Relaxed structures: InGa3Al2P6

In InGa3Al2P6, one Al atom in 4 was replaced by B, Mg or Pb. All runs used one cell of 24 atoms, in which the atoms and the lattice relaxed.

InGa3Al2P6 (C222), relaxed in r2SCAN+rVV10:
{"group": "C222", "cell": {"a": 5.534, "b": 16.527, "c": 5.519}, "sites": [["Al", "4h", 0, 0.1694, 0.5], ["Ga", "2c", 0, 0.5, 0.5], ["Ga", "4g", 0, 0.3324, 0], ["In", "2a", 0, 0, 0], ["P", "4k", 0.25, 0.25, 0.7552], ["P", "8l", 0.2383, 0.4121, 0.2631]]}

B substituting for Al in InGa3Al2P6 (C222), 1 in 4, relaxed in r2SCAN:
24
Lattice="5.4614 0 5.4627 -5.458 0.0002 5.4593 2.73 -8.1899 0.0008" pbc="T T T"
P 1.458 -6.604 1.149
P 1.418 -1.437 1.297
In 2.724 -8.132 2.688
Ga -0.002 -5.431 2.729
Ga 2.727 -2.811 2.663
P 1.352 -4.076 4.079
P 4.074 -1.533 4.124
P 4.176 -6.771 4.189
P -1.47 -1.348 4.154
P -1.466 -6.588 4.297
Ga -0.084 -8.116 5.469
B -2.726 -5.421 5.45
Al 2.731 -5.412 5.464
Al -0.06 -2.75 5.458
Al 5.518 -2.838 5.466
Ga 2.82 -0.019 5.452
P -1.5 -4.246 6.694
P 1.305 -6.753 6.754
P 1.442 -1.442 6.802
P 4.091 -4.089 6.861
In 2.742 -8.149 8.238
Ga 0.006 -5.456 8.195
Ga 2.732 -2.786 8.262
P 1.518 -4.258 9.678

B substituting for Al in InGa3Al2P6 (C222), 1 in 4, relaxed in PBEsol:
24
Lattice="5.4483 -0.0006 5.4443 -5.4446 0.0006 5.4406 2.7241 -8.161 0.0009" pbc="T T T"
P 1.461 -6.574 1.137
P 1.413 -1.429 1.293
Ga 2.722 -2.805 2.647
In 2.717 -8.098 2.678
Ga -0.001 -5.417 2.718
P 1.347 -4.058 4.063
P 4.067 -1.534 4.104
P -1.47 -1.333 4.14
P 4.17 -6.751 4.178
P -1.468 -6.557 4.287
B -2.719 -5.403 5.432
Al 2.726 -5.39 5.445
Al 5.509 -2.834 5.445
Al -0.064 -2.737 5.442
Ga 2.822 -0.025 5.434
Ga -0.09 -8.081 5.45
P 1.302 -6.73 6.732
P -1.503 -4.243 6.664
P 4.081 -4.072 6.843
P 1.442 -1.436 6.783
In 2.739 -8.118 8.212
Ga 0.006 -5.435 8.168
Ga 2.724 -2.777 8.242
P 1.524 -4.255 9.652

B substituting for Al in InGa3Al2P6 (C222), 1 in 4, relaxed in r2SCAN+rVV10:
24
Lattice="5.4478 -0.0002 5.4481 -5.4442 0.0003 5.4445 2.7234 -8.1689 0.0009" pbc="T T T"
P 1.454 -6.587 1.145
P 1.414 -1.433 1.293
In 2.717 -8.11 2.681
Ga -0.001 -5.422 2.721
Ga 2.72 -2.804 2.655
P 1.348 -4.065 4.067
P 4.064 -1.531 4.111
P -1.468 -1.342 4.144
P 4.167 -6.755 4.179
P -1.462 -6.57 4.285
B -2.719 -5.407 5.436
Al 2.725 -5.398 5.449
Al -0.06 -2.742 5.444
Ga 2.816 -0.021 5.438
Ga -0.085 -8.094 5.454
Al 5.505 -2.832 5.451
P 1.3 -6.736 6.736
P -1.496 -4.236 6.676
P 4.081 -4.079 6.845
P 1.44 -1.438 6.784
In 2.737 -8.128 8.216
Ga 0.006 -5.44 8.173
Ga 2.725 -2.779 8.241
P 1.516 -4.248 9.652

Mg substituting for Al in InGa3Al2P6 (C222), 1 in 4, relaxed in r2SCAN:
24
Lattice="5.5644 -0.0054 5.5399 -5.5537 0.007 5.5292 2.7887 -8.3864 0.0015" pbc="T T T"
P 1.465 -1.478 1.32
P 1.283 -6.976 1.362
Ga 0.01 -5.589 2.767
Ga 2.803 -2.803 2.786
In -0.005 -0.01 2.773
P 1.406 -4.207 4.119
P -1.251 -6.993 4.183
P 4.238 -6.901 4.217
P -1.427 -1.519 4.225
P 4.085 -1.434 4.247
Mg -2.767 -5.525 5.519
Al 2.791 -5.547 5.538
Al 0.026 -2.868 5.54
Al 5.547 -2.818 5.531
Ga -2.742 -0.024 5.516
Ga 5.546 -8.361 5.551
P 1.457 -1.476 6.816
P 1.34 -6.912 6.854
P 4.18 -4.198 6.953
P -1.327 -4.123 7.001
Ga 0.013 -5.549 8.299
Ga 2.771 -2.803 8.286
In 0.02 -0.012 8.293
P 1.337 -4.108 9.611

Mg substituting for Al in InGa3Al2P6 (C222), 1 in 4, relaxed in PBEsol:
24
Lattice="5.5529 -0.0092 5.5279 -5.5476 0.0117 5.5226 2.7907 -8.343 -0.0005" pbc="T T T"
P 1.463 -1.468 1.32
P 1.291 -6.934 1.358
Ga 0.012 -5.569 2.762
Ga 2.798 -2.786 2.781
In -0.008 -0.011 2.767
P 1.404 -4.187 4.107
P -1.248 -6.951 4.182
P 4.234 -6.868 4.205
P -1.426 -1.509 4.219
P 4.077 -1.424 4.239
Ga 5.542 -8.316 5.537
Mg -2.761 -5.487 5.506
Al 2.788 -5.517 5.527
Al 0.027 -2.856 5.529
Al 5.535 -2.808 5.519
Ga -2.74 -0.024 5.508
P 1.339 -6.879 6.845
P 1.454 -1.465 6.806
P 4.175 -4.179 6.946
P -1.328 -4.099 6.996
Ga 0.014 -5.522 8.283
Ga 2.766 -2.787 8.267
In 0.018 -0.013 8.279
P 1.332 -4.085 9.591

Mg substituting for Al in InGa3Al2P6 (C222), 1 in 4, relaxed in r2SCAN+rVV10:
24
Lattice="5.5486 -0.005 5.5234 -5.5354 0.0055 5.51 2.7786 -8.3701 0.003" pbc="T T T"
P 1.462 -1.475 1.317
P 1.279 -6.963 1.358
Ga 0.01 -5.577 2.759
Ga 2.795 -2.796 2.778
In -0.004 -0.01 2.765
P 1.402 -4.2 4.105
P -1.247 -6.982 4.17
P 4.226 -6.888 4.205
P -1.422 -1.517 4.211
P 4.072 -1.431 4.235
Ga 5.528 -8.343 5.536
Mg -2.759 -5.513 5.501
Al 2.782 -5.535 5.522
Al 0.027 -2.865 5.523
Al 5.53 -2.812 5.516
Ga -2.732 -0.025 5.499
P 1.336 -6.9 6.833
P 1.455 -1.473 6.793
P 4.168 -4.189 6.934
P -1.323 -4.118 6.98
Ga 0.014 -5.543 8.273
Ga 2.764 -2.795 8.26
In 0.021 -0.014 8.266
P 1.334 -4.101 9.579

Pb substituting for Al in InGa3Al2P6 (C222), 1 in 4, relaxed in r2SCAN:
24
Lattice="5.6294 -0.0099 5.5991 -5.62 0.0115 5.5897 2.8283 -8.3732 0.0012" pbc="T T T"
P 1.48 -1.492 1.331
P 1.261 -7.017 1.451
Ga 0.024 -5.566 2.798
In 0.007 -0.055 2.832
Ga 2.822 -2.77 2.857
P -1.178 -7.062 4.148
P 1.43 -4.206 4.172
P 4.278 -6.897 4.267
P -1.44 -1.552 4.284
P 4.124 -1.402 4.307
Ga 5.601 -8.341 5.6
Pb -2.787 -5.454 5.559
Al 2.823 -5.544 5.6
Al 0.064 -2.849 5.597
Al 5.571 -2.792 5.6
Ga -2.75 -0.062 5.592
P 1.363 -6.916 6.925
P 1.487 -1.459 6.87
P 4.228 -4.201 7.028
P -1.233 -4.024 7.191
Ga 2.813 -2.778 8.341
Ga 0.004 -5.595 8.386
In 0.008 -0.049 8.357
P 1.218 -4.002 9.594

Pb substituting for Al in InGa3Al2P6 (C222), 1 in 4, relaxed in PBEsol:
24
Lattice="5.6105 -0.0102 5.581 -5.6037 0.013 5.5742 2.8209 -8.3438 -0.0004" pbc="T T T"
P 1.475 -1.49 1.327
P 1.275 -6.979 1.437
Ga 0.026 -5.55 2.789
In 0.002 -0.06 2.82
Ga 2.812 -2.758 2.851
P -1.184 -7.028 4.142
P 1.424 -4.192 4.156
P 4.258 -6.882 4.252
P -1.442 -1.547 4.269
P 4.11 -1.395 4.294
Pb -2.773 -5.403 5.539
Ga 5.59 -8.303 5.582
Al 2.812 -5.524 5.582
Al 0.066 -2.838 5.58
Al 5.549 -2.787 5.583
Ga -2.748 -0.062 5.574
P 1.36 -6.902 6.902
P 1.487 -1.448 6.85
P 4.214 -4.19 7.011
P -1.219 -4.004 7.184
Ga 2.802 -2.769 8.313
In 0.009 -0.052 8.334
Ga 0.002 -5.599 8.358
P 1.2 -3.989 9.55

Pb substituting for Al in InGa3Al2P6 (C222), 1 in 4, relaxed in r2SCAN+rVV10:
24
Lattice="5.6147 -0.0109 5.5832 -5.6045 0.0128 5.573 2.8225 -8.3473 0.0011" pbc="T T T"
P 1.477 -1.49 1.327
P 1.266 -6.99 1.442
Ga 0.027 -5.549 2.79
Ga 2.815 -2.761 2.849
In 0.006 -0.056 2.822
P -1.172 -7.039 4.138
P 1.427 -4.194 4.159
P 4.266 -6.878 4.255
P -1.437 -1.548 4.271
P 4.112 -1.398 4.296
Pb -2.776 -5.426 5.536
Ga 5.59 -8.311 5.584
Al 2.817 -5.527 5.585
Al 0.066 -2.841 5.58
Al 5.555 -2.786 5.586
Ga -2.742 -0.062 5.576
P 1.486 -1.453 6.849
P 1.361 -6.897 6.905
P 4.217 -4.19 7.012
P -1.227 -4.01 7.173
Ga 2.806 -2.769 8.317
In 0.009 -0.05 8.334
Ga 0.005 -5.585 8.36
P 1.21 -3.989 9.561
